ZrPt3S3Se5 (Pm)

The starting structure is that of PtSe2 (P-3m1), with 3/8 of the Se replaced by S and 1/4 of the Pt replaced by Zr in one ordered arrangement.

We optimised the atoms and lattice with plane-wave r2SCAN+D3(BJ) in our DFT code, keeping the symmetry. For comparison we relaxed it with the hybrid HSE06+D3(BJ) (our DFT code) and rVV10 (our DFT code).

Computing times, on virtual CPUs of a shared AMD EPYC server
Method | k-points | One run
r2SCAN+D3(BJ) (our DFT code) | 5×9×3 | 2.7 min on 1 CPU
rVV10 (our DFT code) | 5×9×3 | 1.9 min on 1 CPU
r2SCAN+rVV10 (VASP) | 5×9×3 | not given
r2SCANh (VASP) | 3×5×2 | not given
HSE06+D3(BJ) (our DFT code) | 3×5×2 | 86 s on 2 CPUs
One run is the wall time to compute the 12-atom cell from scratch, at fixed geometry with those k-points, plus any analysis of its bands, orbitals and charges, which differs between methods. Semilocal runs correct the energies, forces and stresses of HSE06+D3(BJ) (our DFT code) for a coarse k-mesh, and a single run's time leaves them out.

Spin-orbit coupling is left out of the properties listed below, though the crystal holds Pt. The formation energy's elemental references include the S8 molecule. HSE06+D3(BJ) (our DFT code): In tests on layered crystals, this functional made a layer's own lattice about 1% too small, and put the layers about 3% too close. The HSE06+D3(BJ) k-mesh is coarse, which can put its gap about 0.05 eV off.

The crystal is monoclinic (Pm). Its primitive cell in extended XYZ format, in Å:
12
Lattice="6.226 0 -0.0822 0 3.6654 0 -0.1383 0 11.4216" pbc="T T T"
S 5.189 1.833 4.105
S 1.98 0 10.174
S 1.803 0 4.356
Se 4.038 0 7.263
Se 5.138 1.833 10.012
Se 4.212 0 1.243
Se 0.76 1.833 7.03
Se 1.121 1.833 1.366
Zr 3.191 1.833 5.543
Pt 0.093 0 0.016
Pt 5.979 0 5.572
Pt 3.021 1.833 11.357

Property | r2SCAN+D3(BJ) | HSE06+D3(BJ) | rVV10
Band gap (eV) | 0.39 | 0.40 | 0.03
Formation energy (eV/atom) | −0.730 | −0.732 | −0.621
Volume per atom (Å³) | 21.72 | 20.17 | 22.27
Bulk modulus (GPa) | n/a | n/a | 42

In r2SCAN+D3(BJ) the valence edge is mainly Se p and S p; the conduction edge is mainly Se p and Pt d. The hybrid r2SCANh in the program VASP disagrees on the band gap, giving 0.83 eV. The machine-learned potential PET-OMAD-S+D3(BJ) disagrees on the bulk modulus, giving 63 GPa. The tight-binding model GFN1-xTB has no result, as it relaxes the crystal to another structure.

At 0 K, r2SCAN+D3(BJ) finds no imaginary vibration at the zone centre.